Relaxed structures: ScCuF4

In ScCuF4, every Cu atom was replaced by Li or Na. Each began in the structure of ScCuF4, and the atoms and the lattice relaxed within its symmetry.

ScNaF4 (R-3m), held on the lattice of ScCuF4, relaxed in PBE (VASP):
{"group": "R-3m", "cell": {"a": 3.737, "c": 18.262}, "sites": [["F", "6c", 0, 0, 0.1096], ["F", "6c", 0, 0, 0.3598], ["Na", "3b", 0, 0, 0.5], ["Sc", "3a", 0, 0, 0]]}
